Relaxed structures: MoCoGe

In MoCoGe, a fraction x of the Co atoms was replaced by Ni. Every composition used one cell of 12 atoms with 4 of these sites, and the atoms and the lattice relaxed.

MoCoGe (Pnma), relaxed in PBEsol (VASP):
{"group": "Pnma", "cell": {"a": 6.007, "b": 3.747, "c": 6.947}, "sites": [["Co", "4c", 0.1473, 0.25, 0.4429], ["Ge", "4c", 0.232, 0.75, 0.6231], ["Mo", "4c", 0.0263, 0.25, 0.8211]]}

Mo4Co3NiGe4 (Pm), relaxed in PBEsol (VASP):
{"group": "Pm", "cell": {"a": 5.992, "b": 3.753, "c": 6.98, "beta": 90.33}, "sites": [["Co", "1a", 0.1495, 0, 0.4411], ["Co", "1b", 0.3513, 0.5, 0.9417], ["Co", "1b", 0.8509, 0.5, 0.5581], ["Ge", "1a", 0.2666, 0, 0.12], ["Ge", "1a", 0.7697, 0, 0.3767], ["Ge", "1b", 0.2303, 0.5, 0.6248], ["Ge", "1b", 0.7328, 0.5, 0.8783], ["Mo", "1a", 0.0243, 0, 0.8171], ["Mo", "1a", 0.5277, 0, 0.6741], ["Mo", "1b", 0.4688, 0.5, 0.3255], ["Mo", "1b", 0.9785, 0.5, 0.1827], ["Ni", "1a", 0.6495, 0, 0.0598]]}

Mo2CoNiGe2 (Pmc21), relaxed in PBEsol (VASP):
{"group": "Pmc2_1", "cell": {"a": 3.754, "b": 7.009, "c": 5.985}, "sites": [["Co", "2a", 0, 0.3106, 0.1519], ["Ge", "2a", 0, 0.3725, 0.7705], ["Ge", "2b", 0.5, 0.1296, 0.2301], ["Mo", "2a", 0, 0.0727, 0.5251], ["Mo", "2b", 0.5, 0.4271, 0.4747], ["Ni", "2b", 0.5, 0.1877, 0.8477]]}

Mo4CoNi3Ge4 (Pm), relaxed in PBEsol (VASP):
{"group": "Pm", "cell": {"a": 6.027, "b": 3.719, "c": 7.062, "beta": 90.88}, "sites": [["Co", "1a", 0.3397, 0, 0.0662], ["Ge", "1a", 0.2258, 0, 0.3819], ["Ge", "1a", 0.7205, 0, 0.1254], ["Ge", "1b", 0.2802, 0.5, 0.8745], ["Ge", "1b", 0.7725, 0.5, 0.6186], ["Mo", "1a", 0.4808, 0, 0.6795], ["Mo", "1a", 0.9752, 0, 0.8356], ["Mo", "1b", 0.0317, 0.5, 0.1639], ["Mo", "1b", 0.5149, 0.5, 0.3203], ["Ni", "1a", 0.8461, 0, 0.4363], ["Ni", "1b", 0.1521, 0.5, 0.5638], ["Ni", "1b", 0.6606, 0.5, 0.934]]}

MoNiGe (Pnma), relaxed in PBEsol (VASP):
{"group": "Pnma", "cell": {"a": 6.049, "b": 3.694, "c": 7.1}, "sites": [["Ge", "4c", 0.221, 0.75, 0.6218], ["Mo", "4c", 0.0202, 0.25, 0.8302], ["Ni", "4c", 0.1583, 0.25, 0.433]]}
